Relaxed structures: MnAlGe

One point defect at a time was put into MnAlGe: Mn vacancy; Al-on-Mn antisite; Ge vacancy. The perfect cell has 24 atoms. Its lattice was held, and the atoms relaxed.

A neutral Mn vacancy in MnAlGe (P4/nmm), 24-atom cell, spin-polarized, relaxed in PBEsol (GPAW):
{"group": "I-4m2", "cell": {"a": 7.72, "c": 11.651}, "sites": [["Al", "8i", 0, 0.2403, 0.1391], ["Al", "8i", 0, 0.2567, 0.6534], ["Ge", "8i", 0, 0.2443, 0.8725], ["Ge", "8i", 0, 0.2513, 0.3579], ["Mn", "2b", 0, 0, 0.5], ["Mn", "4f", 0, 0.5, 0.0026], ["Mn", "8g", 0.24, 0.24, 0.5]]}

A neutral Ge vacancy in MnAlGe (P4/nmm), 24-atom cell, spin-polarized, relaxed in PBEsol (GPAW):
{"group": "I4mm", "cell": {"a": 7.72, "c": 11.651}, "sites": [["Al", "2a", 0, 0, 0.1492], ["Al", "2a", 0, 0, 0.6448], ["Al", "4b", 0, 0.5, 0.1474], ["Al", "8c", 0.2299, 0.2299, 0.3529], ["Ge", "2a", 0, 0, 0.8583], ["Ge", "4b", 0, 0.5, 0.3631], ["Ge", "8c", 0.2468, 0.2468, 0.138], ["Mn", "8d", 0, 0.2482, 0.997], ["Mn", "8d", 0, 0.2513, 0.503]]}
